Crystal record: CdHgZn3S3Te2 (Cm)

CdHgZn3S3Te2 was built from Cd2Zn3S3Te2 (Cm; itself made from ZnS by substitution) by replacing 50% of the Cd by Hg in an ordered pattern.

HSE06: hybrid DFT (our DFT code), gave the structure
r2SCAN: meta-GGA DFT (our DFT code), relaxed for itself
r2SCAN+SOC: meta-GGA DFT (our DFT code), at the HSE06 geometry

Computing times, on virtual CPUs of a shared AMD EPYC server
Method | k-points | One run
HSE06 (our DFT code) | 8×8×8 | 86 s on 16 CPUs
r2SCAN (our DFT code) | 8×8×8 | 3.5 min on 2 CPUs
mBEEF (VASP) | 8×8×8 | not given
r2SCAN+SOC (our DFT code) | 8×8×8 | 2.6 min on 8 CPUs
DD-r2SCANH (our DFT code) | 4×4×4 | 77 s on 4 CPUs
One run is the wall time to compute the 10-atom cell from scratch, at fixed geometry with those k-points, plus any analysis of its bands, orbitals and charges, which differs between methods. One run of DD-r2SCANH (our DFT code) leaves out the run for its permittivity.

The formation energy's elemental references include the S8 molecule.

The crystal is monoclinic (Cm). Its primitive cell in POSCAR format:
CdHgZn3S3Te2
1.0
0 -4.1617 0
-6.8794 2.0809 0.0071
-1.867 2.0809 -8.8747
S Zn Hg Cd Te
3 3 1 1 2
Direct
0.5976 0.0648 0.1304
0.8255 0.6576 0.9934
0.3758 0.4229 0.3286
0.0051 0.9952 0.015
0.7911 0.381 0.2011
0.4015 0.2296 0.5734
0.5749 0.781 0.3688
0.2266 0.6132 0.84
0.9986 0.2487 0.7485
0.2033 0.856 0.5506

At 0 K, the machine-learned potential PET-OMat-S finds no imaginary vibration in a supercell of 80 atoms.

Property | Method and value
Band gap (eV) | HSE06 gives 1.12, r2SCAN gives 0.70, r2SCAN+SOC gives 0.69
Formation energy (eV/atom) | HSE06 gives −0.645, r2SCAN gives −0.633
Volume per atom (Å³) | HSE06 gives 25.41, r2SCAN gives 25.13
Harmonic-mean electron mass (m_e) | r2SCAN gives 0.116
Harmonic-mean hole mass (m_e) | r2SCAN gives 0.43

In HSE06 the gap is indirect. Local-orbital PBEsol in the program GPAW disagrees on the band gap, giving 0.21 eV. PBEsol in our DFT code disagrees on the band gap, giving 0.25 eV.